Relaxed structures: MgHgSi2P4

In MgHgSi2P4, one Mg atom in 8 was replaced by Ag or In. All runs used one cell of 64 atoms, in which the atoms and the lattice relaxed.

MgHgSi2P4 (I-4), relaxed in r2SCAN+D3(BJ):
{"group": "I-4", "cell": {"a": 5.648, "c": 10.369}, "sites": [["Hg", "2c", 0, 0.5, 0.25], ["Mg", "2a", 0, 0, 0], ["P", "8g", 0.2069, 0.2534, 0.623], ["Si", "2b", 0, 0, 0.5], ["Si", "2d", 0, 0.5, 0.75]]}

Ag substituting for Mg in MgHgSi2P4 (I-4), 1 in 8, spin-polarized, relaxed in r2SCAN:
{"group": "I-4", "cell": {"a": 11.353, "c": 20.792}, "sites": [["Ag", "2a", 0, 0, 0], ["Hg", "8g", 0.0004, 0.2506, 0.6257], ["Hg", "8g", 0.0008, 0.7518, 0.1249], ["Mg", "2b", 0, 0, 0.5], ["Mg", "4f", 0, 0.5, 0.0005], ["Mg", "8g", 0.2495, 0.7498, 0.7502], ["P", "8g", 0.1026, 0.3724, 0.8119], ["P", "8g", 0.1029, 0.8732, 0.8119], ["P", "8g", 0.103, 0.8733, 0.3113], ["P", "8g", 0.1036, 0.3732, 0.3116], ["P", "8g", 0.1232, 0.1448, 0.9407], ["P", "8g", 0.1235, 0.6467, 0.438], ["P", "8g", 0.1235, 0.6464, 0.9387], ["P", "8g", 0.1238, 0.1462, 0.4381], ["Si", "2c", 0, 0.5, 0.25], ["Si", "2d", 0, 0.5, 0.75], ["Si", "4e", 0, 0, 0.2496], ["Si", "8g", 0.0001, 0.2498, 0.375], ["Si", "8g", 0.0002, 0.2488, 0.8765], ["Si", "8g", 0.2494, 0.7504, 0.4998]]}

Ag substituting for Mg in MgHgSi2P4 (I-4), 1 in 8, spin-polarized, relaxed in PBEsol:
{"group": "I-4", "cell": {"a": 11.298, "c": 20.751}, "sites": [["Ag", "2a", 0, 0, 0], ["Hg", "8g", 0.0004, 0.2509, 0.6257], ["Hg", "8g", 0.0009, 0.7515, 0.1251], ["Mg", "2b", 0, 0, 0.5], ["Mg", "4f", 0, 0.5, 0.0004], ["Mg", "8g", 0.2495, 0.7498, 0.7501], ["P", "8g", 0.1032, 0.3726, 0.8123], ["P", "8g", 0.1039, 0.8738, 0.812], ["P", "8g", 0.1041, 0.8739, 0.3117], ["P", "8g", 0.1042, 0.3735, 0.3119], ["P", "8g", 0.1226, 0.142, 0.9407], ["P", "8g", 0.124, 0.6457, 0.9385], ["P", "8g", 0.1244, 0.6456, 0.4379], ["P", "8g", 0.1248, 0.1455, 0.4379], ["Si", "2c", 0, 0.5, 0.25], ["Si", "2d", 0, 0.5, 0.75], ["Si", "4e", 0, 0, 0.2498], ["Si", "8g", 0.0001, 0.7503, 0.3752], ["Si", "8g", 0.0002, 0.248, 0.8766], ["Si", "8g", 0.2498, 0.2499, 0.9999]]}

Ag substituting for Mg in MgHgSi2P4 (I-4), 1 in 8, spin-polarized, relaxed in r2SCAN+D3(BJ):
{"group": "I-4", "cell": {"a": 11.301, "c": 20.671}, "sites": [["Ag", "2a", 0, 0, 0], ["Hg", "8g", 0.0005, 0.2506, 0.6258], ["Hg", "8g", 0.0008, 0.7517, 0.125], ["Mg", "2b", 0, 0, 0.5], ["Mg", "4f", 0, 0.5, 0.0005], ["Mg", "8g", 0.2494, 0.7499, 0.7502], ["P", "8g", 0.1028, 0.3723, 0.8119], ["P", "8g", 0.1031, 0.8731, 0.8119], ["P", "8g", 0.1032, 0.8732, 0.3112], ["P", "8g", 0.1038, 0.3731, 0.3115], ["P", "8g", 0.1232, 0.1445, 0.9407], ["P", "8g", 0.1235, 0.6461, 0.9388], ["P", "8g", 0.1235, 0.6464, 0.438], ["P", "8g", 0.1238, 0.1459, 0.4381], ["Si", "2c", 0, 0.5, 0.25], ["Si", "2d", 0, 0.5, 0.75], ["Si", "4e", 0, 0, 0.2496], ["Si", "8g", 0.0001, 0.2498, 0.375], ["Si", "8g", 0.0002, 0.2487, 0.8765], ["Si", "8g", 0.2494, 0.7504, 0.4998]]}

In substituting for Mg in MgHgSi2P4 (I-4), 1 in 8, relaxed in r2SCAN:
{"group": "I-4", "cell": {"a": 11.39, "c": 20.791}, "sites": [["Hg", "8g", 0.0004, 0.7499, 0.6252], ["Hg", "8g", 0.0033, 0.2542, 0.1274], ["In", "2a", 0, 0, 0], ["Mg", "2b", 0, 0, 0.5], ["Mg", "4f", 0, 0.5, 0.5009], ["Mg", "8g", 0.2493, 0.2495, 0.7499], ["P", "8g", 0.1024, 0.3725, 0.3112], ["P", "8g", 0.1027, 0.3728, 0.8116], ["P", "8g", 0.103, 0.8735, 0.3122], ["P", "8g", 0.1035, 0.8741, 0.8108], ["P", "8g", 0.1225, 0.6466, 0.4389], ["P", "8g", 0.1232, 0.6476, 0.9381], ["P", "8g", 0.1248, 0.1477, 0.4387], ["P", "8g", 0.1263, 0.1461, 0.9361], ["Si", "2c", 0, 0.5, 0.25], ["Si", "2d", 0, 0.5, 0.75], ["Si", "4e", 0, 0, 0.2509], ["Si", "8g", 0.0004, 0.2497, 0.3754], ["Si", "8g", 0.002, 0.7505, 0.8741], ["Si", "8g", 0.2498, 0.75, 0.999]]}

In substituting for Mg in MgHgSi2P4 (I-4), 1 in 8, relaxed in PBEsol:
{"group": "I-4", "cell": {"a": 11.338, "c": 20.754}, "sites": [["Hg", "8g", 0.0004, 0.7497, 0.6252], ["Hg", "8g", 0.003, 0.2541, 0.1275], ["In", "2a", 0, 0, 0], ["Mg", "2b", 0, 0, 0.5], ["Mg", "4f", 0, 0.5, 0.501], ["Mg", "8g", 0.2492, 0.2494, 0.7498], ["P", "8g", 0.1032, 0.3729, 0.3114], ["P", "8g", 0.1037, 0.3734, 0.8119], ["P", "8g", 0.104, 0.8741, 0.3126], ["P", "8g", 0.1045, 0.8747, 0.8109], ["P", "8g", 0.123, 0.6455, 0.4386], ["P", "8g", 0.1239, 0.6467, 0.9377], ["P", "8g", 0.1257, 0.1469, 0.4385], ["P", "8g", 0.1269, 0.1448, 0.9358], ["Si", "2c", 0, 0.5, 0.25], ["Si", "2d", 0, 0.5, 0.75], ["Si", "4e", 0, 0, 0.251], ["Si", "8g", 0.0004, 0.2497, 0.3755], ["Si", "8g", 0.0021, 0.7507, 0.8741], ["Si", "8g", 0.2496, 0.2496, 0.0011]]}

In substituting for Mg in MgHgSi2P4 (I-4), 1 in 8, relaxed in r2SCAN+D3(BJ):
{"group": "I-4", "cell": {"a": 11.341, "c": 20.634}, "sites": [["Hg", "8g", 0.0003, 0.7497, 0.6251], ["Hg", "8g", 0.0033, 0.2542, 0.1272], ["In", "2a", 0, 0, 0], ["Mg", "2b", 0, 0, 0.5], ["Mg", "4f", 0, 0.5, 0.501], ["Mg", "8g", 0.2493, 0.2495, 0.75], ["P", "8g", 0.1027, 0.3725, 0.3112], ["P", "8g", 0.1031, 0.3728, 0.8116], ["P", "8g", 0.1034, 0.8734, 0.3122], ["P", "8g", 0.1038, 0.874, 0.8107], ["P", "8g", 0.1223, 0.6464, 0.439], ["P", "8g", 0.1231, 0.6474, 0.9382], ["P", "8g", 0.1246, 0.1472, 0.4387], ["P", "8g", 0.1264, 0.1461, 0.936], ["Si", "2c", 0, 0.5, 0.25], ["Si", "2d", 0, 0.5, 0.75], ["Si", "4e", 0, 0, 0.2509], ["Si", "8g", 0.0003, 0.2497, 0.3754], ["Si", "8g", 0.0019, 0.7505, 0.8741], ["Si", "8g", 0.2499, 0.75, 0.9991]]}
